InGaSe3 (P63/mmc)

This crystal was modelled from InGaS3 (P63/mmc; itself made from InGaO3 by substitution) by replacing S by Se.

Method
VASP relaxed the cell in PBE, with PBE PAW potentials (Ga_d, Se, In_d), a 520 eV cutoff, Gaussian smearing of 0.1 eV. A copy was also relaxed with the machine-learned potential MACE-MPA-0.

Computing times, on virtual CPUs of a shared server
Method | k-points | One run
PBE (VASP) | 9×9×2 | 4.6 min on 1 CPU
MACE-MPA-0 | n/a | under 1 s on 1 CPU
One run is the wall time to compute the 10-atom cell from scratch, at fixed geometry with those k-points, plus any analysis of its bands, orbitals and charges, which differs between methods.

A machine-learned potential finds that this structure, once disturbed, distorts and gains at least 161 meV per atom.

Structure
The crystal is hexagonal (P63/mmc). Its primitive cell in JSON:
{"lattice_angstrom": [[4.2554, 0.0, 0.0], [-2.1277, 3.6853, 0.0], [0.0, 0.0, 16.5192]], "species": ["Se", "Se", "Se", "Se", "Se", "Se", "Ga", "Ga", "In", "In"], "fractional": [[0.3333, 0.6667, 0.4131], [0.6667, 0.3333, 0.9131], [0.6667, 0.3333, 0.5869], [0.3333, 0.6667, 0.0869], [0.0, 0.0, 0.25], [0.0, 0.0, 0.75], [0.6667, 0.3333, 0.75], [0.3333, 0.6667, 0.25], [0.0, 0.0, 0.5], [0.0, 0.0, 0.0]]}

In has 6 Se at 2.85 Å; Ga has 5 Se at 2.46 to 2.69 Å.

Stability
At 0 K, MACE-MPA-0 finds it unstable, with imaginary vibration at the zone centre (down to 90i cm⁻¹).

Properties
Method | Formation energy (eV/atom) | Volume per atom (Å³) | Bulk modulus (GPa)
PBE | −0.375 | 25.91 | n/a
MACE-MPA-0 | −0.407 | 25.59 | 54

It has no band gap in PBE.